Relaxed structures: RhPt2Zn

Biaxial strain was applied to RhPt2Zn in the (001) plane. Positive strain is tensile. Indices refer to the conventional cell of the ordered crystal (Cmmm). On the tetragonal axes of the simpler crystal in which Zn and Rh aren't told apart, (001) is of the type {100}. The atoms and the rest of the lattice relaxed, so that the only stress is the imposed one.

RhPt2Zn (Cmmm), relaxed in LDA (our DFT code):
{"group": "Cmmm", "cell": {"a": 5.446, "b": 7.501, "c": 2.707}, "sites": [["Pt", "4f", 0.25, 0.25, 0.5], ["Rh", "2a", 0, 0, 0], ["Zn", "2b", 0, 0.5, 0]]}

RhPt2Zn (Cmmm), relaxed in OFR2 (VASP):
{"group": "Cmmm", "cell": {"a": 5.491, "b": 7.576, "c": 2.731}, "sites": [["Pt", "4f", 0.25, 0.25, 0.5], ["Rh", "2a", 0, 0, 0], ["Zn", "2b", 0, 0.5, 0]]}

RhPt2Zn (Cmmm), relaxed in r2SCAN+SOC (our DFT code):
{"group": "Cmmm", "cell": {"a": 5.508, "b": 7.604, "c": 2.74}, "sites": [["Pt", "4f", 0.25, 0.25, 0.5], ["Rh", "2a", 0, 0, 0], ["Zn", "2b", 0, 0.5, 0]]}

RhPt2Zn (Cmmm), relaxed in rev-vdW-DF2 (CP2K):
{"group": "Cmmm", "cell": {"a": 5.528, "b": 7.672, "c": 2.757}, "sites": [["Pt", "4f", 0.25, 0.25, 0.5], ["Rh", "2a", 0, 0, 0], ["Zn", "2b", 0, 0.5, 0]]}

RhPt2Zn (Cmmm), -1.5% biaxial strain in the (001) plane, relaxed in r2SCAN (our DFT code):
{"group": "Cmmm", "cell": {"a": 5.433, "b": 7.481, "c": 2.778}, "sites": [["Pt", "4f", 0.25, 0.25, 0.5], ["Rh", "2a", 0, 0, 0], ["Zn", "2b", 0, 0.5, 0]]}

RhPt2Zn (Cmmm), -1.5% biaxial strain in the (001) plane, relaxed in PBEsol (VASP):
{"group": "Cmmm", "cell": {"a": 5.399, "b": 7.456, "c": 2.761}, "sites": [["Pt", "4f", 0.25, 0.25, 0.5], ["Rh", "2a", 0, 0, 0], ["Zn", "2b", 0, 0.5, 0]]}

RhPt2Zn (Cmmm), -1.5% biaxial strain in the (001) plane, relaxed in LDA (our DFT code):
{"group": "Cmmm", "cell": {"a": 5.365, "b": 7.388, "c": 2.743}, "sites": [["Pt", "4f", 0.25, 0.25, 0.5], ["Rh", "2a", 0, 0, 0], ["Zn", "2b", 0, 0.5, 0]]}

RhPt2Zn (Cmmm), -1.5% biaxial strain in the (001) plane, relaxed in OFR2 (VASP):
{"group": "Cmmm", "cell": {"a": 5.408, "b": 7.463, "c": 2.767}, "sites": [["Pt", "4f", 0.25, 0.25, 0.5], ["Rh", "2a", 0, 0, 0], ["Zn", "2b", 0, 0.5, 0]]}

RhPt2Zn (Cmmm), -1.5% biaxial strain in the (001) plane, relaxed in r2SCAN+SOC (our DFT code):
{"group": "Cmmm", "cell": {"a": 5.425, "b": 7.489, "c": 2.777}, "sites": [["Pt", "4f", 0.25, 0.25, 0.5], ["Rh", "2a", 0, 0, 0], ["Zn", "2b", 0, 0.5, 0]]}

RhPt2Zn (Cmmm), -1.5% biaxial strain in the (001) plane, relaxed in HSE06 (our DFT code):
{"group": "Cmmm", "cell": {"a": 5.445, "b": 7.416, "c": 2.787}, "sites": [["Pt", "4f", 0.25, 0.25, 0.5], ["Rh", "2a", 0, 0, 0], ["Zn", "2b", 0, 0.5, 0]]}

RhPt2Zn (Cmmm), -1.5% biaxial strain in the (001) plane, relaxed in HSEsol (our DFT code):
{"group": "Cmmm", "cell": {"a": 5.401, "b": 7.353, "c": 2.762}, "sites": [["Pt", "4f", 0.25, 0.25, 0.5], ["Rh", "2a", 0, 0, 0], ["Zn", "2b", 0, 0.5, 0]]}

RhPt2Zn (Cmmm), -3% biaxial strain in the (001) plane, relaxed in r2SCAN (our DFT code):
{"group": "Cmmm", "cell": {"a": 5.35, "b": 7.367, "c": 2.831}, "sites": [["Pt", "4f", 0.25, 0.25, 0.5], ["Rh", "2a", 0, 0, 0], ["Zn", "2b", 0, 0.5, 0]]}

RhPt2Zn (Cmmm), -3% biaxial strain in the (001) plane, relaxed in PBEsol (VASP):
{"group": "Cmmm", "cell": {"a": 5.317, "b": 7.343, "c": 2.812}, "sites": [["Pt", "4f", 0.25, 0.25, 0.5], ["Rh", "2a", 0, 0, 0], ["Zn", "2b", 0, 0.5, 0]]}

RhPt2Zn (Cmmm), -3% biaxial strain in the (001) plane, relaxed in LDA (our DFT code):
{"group": "Cmmm", "cell": {"a": 5.283, "b": 7.276, "c": 2.793}, "sites": [["Pt", "4f", 0.25, 0.25, 0.5], ["Rh", "2a", 0, 0, 0], ["Zn", "2b", 0, 0.5, 0]]}

RhPt2Zn (Cmmm), -3% biaxial strain in the (001) plane, relaxed in OFR2 (VASP):
{"group": "Cmmm", "cell": {"a": 5.326, "b": 7.349, "c": 2.821}, "sites": [["Pt", "4f", 0.25, 0.25, 0.5], ["Rh", "2a", 0, 0, 0], ["Zn", "2b", 0, 0.5, 0]]}

RhPt2Zn (Cmmm), -3% biaxial strain in the (001) plane, relaxed in r2SCAN+SOC (our DFT code):
{"group": "Cmmm", "cell": {"a": 5.343, "b": 7.375, "c": 2.828}, "sites": [["Pt", "4f", 0.25, 0.25, 0.5], ["Rh", "2a", 0, 0, 0], ["Zn", "2b", 0, 0.5, 0]]}

RhPt2Zn (Cmmm), -3% biaxial strain in the (001) plane, relaxed in HSE06 (our DFT code):
{"group": "Cmmm", "cell": {"a": 5.362, "b": 7.303, "c": 2.83}, "sites": [["Pt", "4f", 0.25, 0.25, 0.5], ["Rh", "2a", 0, 0, 0], ["Zn", "2b", 0, 0.5, 0]]}

RhPt2Zn (Cmmm), -3% biaxial strain in the (001) plane, relaxed in HSEsol (our DFT code):
{"group": "Cmmm", "cell": {"a": 5.319, "b": 7.241, "c": 2.805}, "sites": [["Pt", "4f", 0.25, 0.25, 0.5], ["Rh", "2a", 0, 0, 0], ["Zn", "2b", 0, 0.5, 0]]}

RhPt2Zn (Cmmm), -4.5% biaxial strain in the (001) plane, relaxed in r2SCAN (our DFT code):
{"group": "Cmmm", "cell": {"a": 5.267, "b": 7.253, "c": 2.906}, "sites": [["Pt", "4f", 0.25, 0.25, 0.5], ["Rh", "2a", 0, 0, 0], ["Zn", "2b", 0, 0.5, 0]]}

RhPt2Zn (Cmmm), -4.5% biaxial strain in the (001) plane, relaxed in PBEsol (VASP):
{"group": "Cmmm", "cell": {"a": 5.235, "b": 7.229, "c": 2.881}, "sites": [["Pt", "4f", 0.25, 0.25, 0.5], ["Rh", "2a", 0, 0, 0], ["Zn", "2b", 0, 0.5, 0]]}

RhPt2Zn (Cmmm), -4.5% biaxial strain in the (001) plane, relaxed in LDA (our DFT code):
{"group": "Cmmm", "cell": {"a": 5.201, "b": 7.163, "c": 2.863}, "sites": [["Pt", "4f", 0.25, 0.25, 0.5], ["Rh", "2a", 0, 0, 0], ["Zn", "2b", 0, 0.5, 0]]}

RhPt2Zn (Cmmm), -4.5% biaxial strain in the (001) plane, relaxed in OFR2 (VASP):
{"group": "Cmmm", "cell": {"a": 5.244, "b": 7.236, "c": 2.894}, "sites": [["Pt", "4f", 0.25, 0.25, 0.5], ["Rh", "2a", 0, 0, 0], ["Zn", "2b", 0, 0.5, 0]]}

RhPt2Zn (Cmmm), -4.5% biaxial strain in the (001) plane, relaxed in r2SCAN+SOC (our DFT code):
{"group": "Cmmm", "cell": {"a": 5.26, "b": 7.261, "c": 2.901}, "sites": [["Pt", "4f", 0.25, 0.25, 0.5], ["Rh", "2a", 0, 0, 0], ["Zn", "2b", 0, 0.5, 0]]}

RhPt2Zn (Cmmm), -4.5% biaxial strain in the (001) plane, relaxed in HSE06 (our DFT code):
{"group": "Cmmm", "cell": {"a": 5.279, "b": 7.19, "c": 2.886}, "sites": [["Pt", "4f", 0.25, 0.25, 0.5], ["Rh", "2a", 0, 0, 0], ["Zn", "2b", 0, 0.5, 0]]}

RhPt2Zn (Cmmm), -4.5% biaxial strain in the (001) plane, relaxed in HSEsol (our DFT code):
{"group": "Cmmm", "cell": {"a": 5.237, "b": 7.129, "c": 2.86}, "sites": [["Pt", "4f", 0.25, 0.25, 0.5], ["Rh", "2a", 0, 0, 0], ["Zn", "2b", 0, 0.5, 0]]}

RhPt2Zn (Cmmm), -4.5% biaxial strain in the (001) plane, relaxed in rev-vdW-DF2 (CP2K):
{"group": "Cmmm", "cell": {"a": 5.279, "b": 7.326, "c": 2.912}, "sites": [["Pt", "4f", 0.25, 0.25, 0.5], ["Rh", "2a", 0, 0, 0], ["Zn", "2b", 0, 0.5, 0]]}

RhPt2Zn (Cmmm), -4.5% biaxial strain in the (001) plane, other dimensions held, relaxed in r2SCAN (our DFT code):
{"group": "Cmmm", "cell": {"a": 5.267, "b": 7.253, "c": 2.742}, "sites": [["Pt", "4f", 0.25, 0.25, 0.5], ["Rh", "2a", 0, 0, 0], ["Zn", "2b", 0, 0.5, 0]]}

RhPt2Zn (Cmmm), -4.5% biaxial strain in the (001) plane, other dimensions held, relaxed in PBEsol (VASP):
{"group": "Cmmm", "cell": {"a": 5.235, "b": 7.229, "c": 2.726}, "sites": [["Pt", "4f", 0.25, 0.25, 0.5], ["Rh", "2a", 0, 0, 0], ["Zn", "2b", 0, 0.5, 0]]}

RhPt2Zn (Cmmm), -4.5% biaxial strain in the (001) plane, other dimensions held, relaxed in LDA (our DFT code):
{"group": "Cmmm", "cell": {"a": 5.201, "b": 7.163, "c": 2.707}, "sites": [["Pt", "4f", 0.25, 0.25, 0.5], ["Rh", "2a", 0, 0, 0], ["Zn", "2b", 0, 0.5, 0]]}

RhPt2Zn (Cmmm), -4.5% biaxial strain in the (001) plane, other dimensions held, relaxed in OFR2 (VASP):
{"group": "Cmmm", "cell": {"a": 5.244, "b": 7.236, "c": 2.731}, "sites": [["Pt", "4f", 0.25, 0.25, 0.5], ["Rh", "2a", 0, 0, 0], ["Zn", "2b", 0, 0.5, 0]]}

RhPt2Zn (Cmmm), -4.5% biaxial strain in the (001) plane, other dimensions held, relaxed in r2SCAN+SOC (our DFT code):
{"group": "Cmmm", "cell": {"a": 5.26, "b": 7.261, "c": 2.74}, "sites": [["Pt", "4f", 0.25, 0.25, 0.5], ["Rh", "2a", 0, 0, 0], ["Zn", "2b", 0, 0.5, 0]]}

RhPt2Zn (Cmmm), -4.5% biaxial strain in the (001) plane, other dimensions held, relaxed in HSE06 (our DFT code):
{"group": "Cmmm", "cell": {"a": 5.279, "b": 7.19, "c": 2.745}, "sites": [["Pt", "4f", 0.25, 0.25, 0.5], ["Rh", "2a", 0, 0, 0], ["Zn", "2b", 0, 0.5, 0]]}

RhPt2Zn (Cmmm), -4.5% biaxial strain in the (001) plane, other dimensions held, relaxed in HSEsol (our DFT code):
{"group": "Cmmm", "cell": {"a": 5.237, "b": 7.129, "c": 2.721}, "sites": [["Pt", "4f", 0.25, 0.25, 0.5], ["Rh", "2a", 0, 0, 0], ["Zn", "2b", 0, 0.5, 0]]}
